Relaxed structures: TiPdSi2

The amount of Nb in TiPdSi2 was varied, by putting it in place of one Ti atom in cells of 32 and 16 atoms. In each cell the atoms and the lattice relaxed.

Nb substituting for Ti in TiPdSi2 (P21/m), 12.5% Nb, relaxed in PBEsol (VASP):
32
Lattice="4.6718 0 -6.7466 4.8614 -7.0321 0.144 -4.8614 -7.0321 -0.144" pbc="T T T"
Si 2.909 -7.917 -6.364
Si 2.909 -4.389 -6.364
Si 2.913 -11.417 -6.35
Si 7.774 -7.921 -6.206
Ti 0.451 -7.914 -5.616
Ti 5.312 -11.425 -5.472
Ti 5.306 -7.913 -5.477
Ti 5.306 -4.393 -5.477
Pd 2.896 -13.185 -4.504
Pd 2.887 -9.663 -4.502
Pd 2.894 -6.153 -4.505
Pd 2.887 -2.643 -4.502
Si 0.62 -9.665 -3.707
Si 0.62 -6.153 -3.706
Si 5.482 -9.673 -3.563
Si 5.489 -6.153 -3.569
Si -0.811 -7.911 -3.177
Si -0.811 -4.395 -3.177
Si 4.043 -7.918 -3.061
Si 4.043 -4.388 -3.061
Pd 1.783 -11.413 -2.246
Pd 1.779 -7.899 -2.241
Pd 1.779 -4.407 -2.241
Pd 1.783 -0.893 -2.246
Ti -0.637 -9.683 -1.27
Ti -0.635 -6.153 -1.264
Ti -0.637 -2.623 -1.27
Nb 4.232 -6.153 -1.135
Si -3.092 -6.153 -0.529
Si 1.76 -9.665 -0.388
Si 1.753 -6.153 -0.368
Si 1.76 -2.641 -0.388

Nb substituting for Ti in TiPdSi2 (P21/m), 25% Nb, relaxed in PBEsol (VASP):
16
Lattice="-4.8592 3.4974 -0.1482 4.8592 3.4974 0.1482 -0.1937 3.4974 -6.9465" pbc="T T T"
Si -1.949 6.134 -6.553
Si 2.91 6.107 -6.404
Ti -4.414 6.126 -5.798
Ti 0.445 6.115 -5.65
Pd -1.985 4.372 -4.694
Pd -1.957 7.869 -4.669
Si 0.628 4.372 -3.747
Si 0.616 7.869 -3.739
Si -0.821 2.642 -3.221
Si -0.821 6.101 -3.221
Pd 1.778 2.646 -2.266
Pd 1.778 6.097 -2.266
Ti -0.637 4.372 -1.287
Nb 4.229 4.372 -1.153
Si -3.101 4.372 -0.541
Si 1.752 4.372 -0.363
